Relaxed structures: Ga3AlP4

In Ga3AlP4, one Al atom in 4 was replaced by Si or Cd. All runs used one cell of 32 atoms, in which the atoms and the lattice relaxed.

Si substituting for Al in Ga3AlP4 (R3m), 1 in 4, relaxed in PBEsol (VASP):
{"group": "R3m", "cell": {"a": 7.694, "c": 37.435}, "sites": [["Al", "9b", 0.1678, 0.3356, 0.3332], ["Ga", "3a", 0, 0, 0.2496], ["Ga", "3a", 0, 0, 0.5], ["Ga", "3a", 0, 0, 0.7501], ["Ga", "9b", 0, 0.5, 0.5001], ["Ga", "9b", 0.0011, 0.5005, 0.2506], ["Ga", "9b", 0.0023, 0.5012, 0.7501], ["P", "3a", 0, 0, 0.1871], ["P", "3a", 0, 0, 0.4364], ["P", "3a", 0, 0, 0.6875], ["P", "3a", 0, 0, 0.9396], ["P", "9b", 0.0004, 0.5002, 0.4374], ["P", "9b", 0.0009, 0.5004, 0.9372], ["P", "9b", 0.0059, 0.503, 0.6866], ["P", "9b", 0.1673, 0.3347, 0.521], ["Si", "3a", 0, 0, 0.0007]]}

Cd substituting for Al in Ga3AlP4 (R3m), 1 in 4, relaxed in PBEsol (VASP):
{"group": "R3m", "cell": {"a": 7.705, "c": 38.083}, "sites": [["Al", "9b", 0, 0.5, 0.4999], ["Cd", "3a", 0, 0, 0.4988], ["Ga", "3a", 0, 0, 0.2502], ["Ga", "3a", 0, 0, 0.7499], ["Ga", "3a", 0, 0, 0.9999], ["Ga", "9b", 0.0001, 0.5001, 0.7489], ["Ga", "9b", 0.1667, 0.3334, 0.3333], ["Ga", "9b", 0.168, 0.336, 0.5838], ["P", "3a", 0, 0, 0.188], ["P", "3a", 0, 0, 0.434], ["P", "3a", 0, 0, 0.6876], ["P", "3a", 0, 0, 0.9389], ["P", "9b", 0.0015, 0.5007, 0.6871], ["P", "9b", 0.1667, 0.3335, 0.2712], ["P", "9b", 0.167, 0.3341, 0.7706], ["P", "9b", 0.1738, 0.3475, 0.5228]]}
